Orthorhombic Lu5Ni2Cd4 from first principles

The starting structure is that of Lu5Pt2In4 (Pbam), with Pt replaced by Ni, and In replaced by Cd.

Method
VASP relaxed the atoms and the lattice in PBE, with PBE PAW potentials (Ni_pv, Cd, Lu_3), a 520 eV cutoff, Gaussian smearing of 0.1 eV and 4×2×8 k-points along the computed cell's own vectors. The spins are collinear and spin–orbit coupling is left out, so no moment has an orbital part. An atom's moment is the part within a sphere round it, so the atoms' moments needn't add up to the cell's.

Computing times, on virtual CPUs of a shared Intel Xeon server
Method | k-points | Work | Runs | Total CPU time
PBE (VASP) | 4×2×8 | 1 cell of 22 atoms, relaxed | 6 | 30 h
A total includes any relaxation, mostly from another method's geometry, and further runs for band edges, spin states, other properties or references, whose cells and meshes can differ.

The PBE formation energy is against the pure elements, each relaxed by the same method, and has no fitted corrections. In a test on known compounds, such values lay typically 0.05 eV per atom from measured enthalpies, and over 0.18 in one case of ten. It doesn't show whether the crystal is stable against other compounds.

Structure
The crystal is orthorhombic, Pbam (No. 55), with a = 7.833 Å, b = 17.880 Å, c = 3.443 Å. These and the sites are of the conventional cell, and the computed one has 22 atoms.

Element | Site | Position | Spin moment in PBE (μB)
Ni | 4h | 0.0352, 0.3024, 1/2 | 0.00
Cd | 4h | 0.4361, 0.3499, 1/2 | 0.00
Cd | 4h | 0.2942, 0.0678, 1/2 | 0.00
Lu | 4g | 0.1185, 0.4104, 0 | 0.00
Lu | 4g | 0.2559, 0.2211, 0 | 0.00
Lu | 2a | 0, 0, 0 | 0.00

Results
Property | Method and value
Net spin moment of the 22-atom cell | PBE gives 0.00 μB
Formation energy | PBE gives −0.401 eV/atom
Volume | PBE gives 21.92 Å³ per atom

In PBE the state given has no atom with a moment of 0.1 μB or more, and no gap or one of under 0.1 eV. Its spins started with sizes of 1.5 μB on Ni. The crystal was first relaxed from a start with parallel spins, and two other patterns of signs were then tried at that geometry. Both ended with much the same moments as the first. An order that wasn't tried may lie lower. The relaxation kept the symmetry of the atoms and their starting spins. Any distortions of under 0.02 Å were then averaged out.